NiZnAs2Te2 (Pmn21)

The starting structure is that of CuAsS (Pnma), with Cu replaced by equal parts of Ni and Zn and S replaced by Te in one ordered arrangement.

How was it computed?
PBEsol: plane-wave DFT (VASP), gave the structure
PET-OMat-S: machine-learned potential, relaxed for itself

Computing times, on virtual CPUs of a shared server
Method | k-points | One run
PBEsol (VASP) | 8×3×6 | 5.5 min on 1 CPU
r2SCAN (VASP) | 8×3×6 | 4.6 min on 6 CPUs
PET-OMat-S | n/a | under 1 s on 1 CPU
One run is the wall time to compute the 12-atom cell from scratch, at fixed geometry with those k-points, plus any analysis of its bands, orbitals and charges, which differs between methods.

The density of states is a broadened average over interpolated bands, and can be 20% or more from the value at the Fermi level itself. The properties listed below are for a state with no moment on Ni.

Where are the atoms?
The crystal is orthorhombic (Pmn21). Its primitive cell in extended XYZ format, in Å:
12
Lattice="4.3565 0 0 0 12.4199 0 0 0 5.4198" pbc="T T T"
Ni 0 5.262 2.138
Ni 2.178 7.158 4.847
Zn 2.178 1.216 3.371
Zn 0 11.204 0.661
As 2.178 8.81 3.392
As 0 3.61 0.682
As 2.178 3.107 4.89
As 0 9.313 2.181
Te 2.178 11.275 4.604
Te 2.178 5.244 3.284
Te 0 7.176 0.574
Te 0 1.145 1.895

What does the calculation predict?
Property | Method and value
Formation energy (eV/atom) | PBEsol gives −0.054, PET-OMat-S gives −0.080
Volume per atom (Å³) | PBEsol gives 24.44, PET-OMat-S gives 26.12
Bulk modulus (GPa) | PBEsol gives 54, PET-OMat-S gives 48
Density of states within 0.4 eV of E_F (states/eV per atom) | PBEsol gives 0.26
Shear modulus (GPa) | PBEsol gives 18, PET-OMat-S gives 13
Debye temperature from elasticity (K) | PBEsol gives 200, PET-OMat-S gives 171

It has no band gap in PBEsol.

What is known of its stability?
At 0 K, PET-OMat-S finds no imaginary vibration in a supercell of 48 atoms.